Relaxed structures: HfPtSi

One point defect at a time was put into HfPtSi: Pt-on-Si antisite; Hf vacancy; Pt vacancy. The perfect cell has 24 atoms. Its lattice was held, and the atoms relaxed.

A neutral Pt-on-Si antisite in HfPtSi (Pnma), 24-atom cell, relaxed in r2SCAN (VASP):
24
Lattice="-6.5621 3.882 0 6.5621 3.882 0 0 -3.882 -7.5176" pbc="T T T"
Pt -2.189 0.971 -7.068
Pt 4.278 0.971 -6.97
Pt -4.869 0.971 -6.578
Si 1.752 0.971 -6.605
Hf -0.151 -0.973 -6.149
Hf -0.151 2.914 -6.149
Hf -3.48 2.868 -5.123
Hf 3.082 2.955 -5.123
Si -1.569 0.971 -4.703
Si 4.98 0.971 -4.641
Pt 0.955 0.971 -4.272
Pt 0.873 4.853 -4.073
Pt -1.002 -0.938 -3.243
Pt -1.002 2.879 -3.243
Si -5.011 2.926 -2.876
Si 1.551 2.897 -2.876
Hf -3.101 0.971 -2.465
Hf 3.433 0.971 -2.427
Hf 0.221 0.971 -1.293
Hf 0.175 4.853 -1.32
Si -1.717 2.88 -0.905
Si 4.846 2.943 -0.905
Pt -4.234 2.808 -0.601
Pt 2.328 3.015 -0.601

A neutral Hf vacancy in HfPtSi (Pnma), 24-atom cell, relaxed in r2SCAN (VASP):
23
Lattice="-6.5621 3.882 0 6.5621 3.882 0 0 -3.882 -7.5176" pbc="T T T"
Pt -2.277 0.928 -7.031
Pt 4.285 1.013 -7.031
Si 1.818 0.935 -6.543
Si -4.744 1.006 -6.543
Hf -0.158 2.912 -6.189
Hf -0.127 -0.971 -6.147
Hf 3.127 2.912 -5.074
Si 4.967 0.941 -4.695
Si -1.595 1 -4.695
Pt 0.96 1.011 -4.242
Pt 0.96 4.812 -4.242
Pt -1.081 2.912 -3.287
Pt -0.946 -0.971 -3.237
Si -5.016 2.912 -2.957
Si 1.553 2.912 -2.833
Hf -3.121 0.978 -2.454
Hf 3.441 0.963 -2.454
Hf 0.18 0.951 -1.316
Hf 0.18 4.872 -1.316
Si -1.722 2.912 -0.914
Si 4.784 2.912 -0.911
Pt -4.285 2.912 -0.505
Pt 2.27 2.912 -0.504

A neutral Pt vacancy in HfPtSi (Pnma), 24-atom cell, relaxed in r2SCAN (VASP):
23
Lattice="-6.5621 3.882 0 6.5621 3.882 0 0 -3.882 -7.5176" pbc="T T T"
Pt 4.25 0.971 -7.017
Si -4.783 0.971 -6.626
Si 1.678 0.971 -6.623
Hf -0.157 -0.986 -6.166
Hf -0.157 2.927 -6.166
Hf -3.432 2.888 -5.118
Hf 3.13 2.935 -5.118
Si -1.563 0.971 -4.791
Si 5 0.971 -4.659
Pt 1.014 0.971 -4.24
Pt 0.939 4.853 -4.248
Pt -0.954 -0.942 -3.257
Pt -0.954 2.883 -3.257
Si -4.99 2.893 -2.839
Si 1.572 2.93 -2.839
Hf -3.079 0.971 -2.416
Hf 3.465 0.971 -2.418
Hf 0.155 0.971 -1.349
Hf 0.095 4.853 -1.339
Si 4.791 2.819 -0.865
Si -1.771 3.004 -0.865
Pt -4.243 2.914 -0.481
Pt 2.319 2.909 -0.481
